ScTaSn2 (Pmc21)

This crystal was derived from ScTaSi2 (Pmc21; itself made from TiSi by substitution) by replacing Si by Sn.

How was it computed?
We optimised the atoms and lattice with plane-wave PBEsol, keeping the symmetry. For comparison we relaxed it with the machine-learned potential PET-MAD-S 1.6.

Computing times, on virtual CPUs of a shared Intel Xeon (Granite Rapids) server
Method | k-points | One run
PBEsol | 10×7×5 | 3 min on 1 CPU
PET-MAD-S 1.6 | n/a | under 1 s on 1 CPU
One run is the wall time to compute the 8-atom cell from scratch, at fixed geometry with those k-points, plus any analysis of its bands, orbitals and charges, which differs between methods.

The density of states is a broadened average over interpolated bands, and can be 20% or more from the value at the Fermi level itself.

Where are the atoms?
The crystal is orthorhombic (Pmc21). Its primitive cell in extended XYZ format, in Å:
8
Lattice="4.3186 0 0 0 5.5072 0 0 0 7.0631" pbc="T T T"
Sn 0 3.215 3.856
Sn 2.159 5.132 3.21
Sn 2.159 0.375 6.741
Sn 0 2.292 0.324
Sc 2.159 2.245 2.205
Sc 2.159 3.262 5.737
Ta 0 0.572 4.856
Ta 0 4.935 1.324

What does the calculation predict?
Method | Formation energy (eV/atom) | Volume per atom (Å³) | Bulk modulus (GPa) | Density of states within 0.4 eV of E_F (states/eV per atom)
PBEsol | −0.144 | 21.00 | n/a | 0.53
PET-MAD-S 1.6 | −0.086 | 21.61 | 98 | n/a

It has no band gap in PBEsol, and the states at the Fermi level are mainly Ta d and Sc d.

What is known of its stability?
At 0 K, PET-MAD-S 1.6 finds a vibration that is very soft or unstable.